Relaxed structures: MnNi5P

One point defect at a time was put into MnNi5P: P vacancy; P-on-Mn antisite. The perfect cell has 28 atoms. Its lattice was held, and the atoms relaxed.

MnNi5P (P4/mmm), spin-polarized, relaxed in r2SCAN:
{"group": "P4/mmm", "cell": {"a": 3.567, "c": 6.247}, "sites": [["Mn", "1a", 0, 0, 0], ["Ni", "1c", 0.5, 0.5, 0], ["Ni", "4i", 0, 0.5, 0.2904], ["P", "1d", 0.5, 0.5, 0.5]]}

A neutral P vacancy in MnNi5P (P4/mmm), 28-atom cell, spin-polarized, relaxed in r2SCAN:
{"group": "I4/mmm", "cell": {"a": 7.133, "c": 12.494}, "sites": [["Mn", "8f", 0.25, 0.25, 0.25], ["Ni", "4d", 0, 0.5, 0.25], ["Ni", "4e", 0, 0, 0.253], ["Ni", "16n", 0, 0.2428, 0.3979], ["Ni", "16n", 0, 0.2506, 0.1045], ["P", "2a", 0, 0, 0], ["P", "4c", 0, 0.5, 0]]}

A neutral P vacancy in MnNi5P (P4/mmm), 28-atom cell, spin-polarized, relaxed in PBEsol:
{"group": "I4/mmm", "cell": {"a": 7.102, "c": 12.351}, "sites": [["Mn", "8f", 0.25, 0.25, 0.25], ["Ni", "4d", 0, 0.5, 0.25], ["Ni", "4e", 0, 0, 0.2521], ["Ni", "16n", 0, 0.2452, 0.3956], ["Ni", "16n", 0, 0.2503, 0.1058], ["P", "2a", 0, 0, 0], ["P", "4c", 0, 0.5, 0]]}

A neutral P-on-Mn antisite in MnNi5P (P4/mmm), 28-atom cell, spin-polarized, relaxed in r2SCAN:
{"group": "I4/mmm", "cell": {"a": 7.133, "c": 12.494}, "sites": [["Mn", "2b", 0, 0, 0.5], ["Mn", "4c", 0, 0.5, 0], ["Ni", "8h", 0.2412, 0.2412, 0], ["Ni", "16n", 0, 0.2454, 0.1444], ["Ni", "16n", 0, 0.2518, 0.3553], ["P", "2a", 0, 0, 0], ["P", "8f", 0.25, 0.25, 0.25]]}

A neutral P-on-Mn antisite in MnNi5P (P4/mmm), 28-atom cell, spin-polarized, relaxed in PBEsol:
{"group": "I4/mmm", "cell": {"a": 7.102, "c": 12.351}, "sites": [["Mn", "2b", 0, 0, 0.5], ["Mn", "4c", 0, 0.5, 0], ["Ni", "8h", 0.2461, 0.2461, 0], ["Ni", "16n", 0, 0.246, 0.1425], ["Ni", "16n", 0, 0.2515, 0.3561], ["P", "2a", 0, 0, 0], ["P", "8f", 0.25, 0.25, 0.25]]}
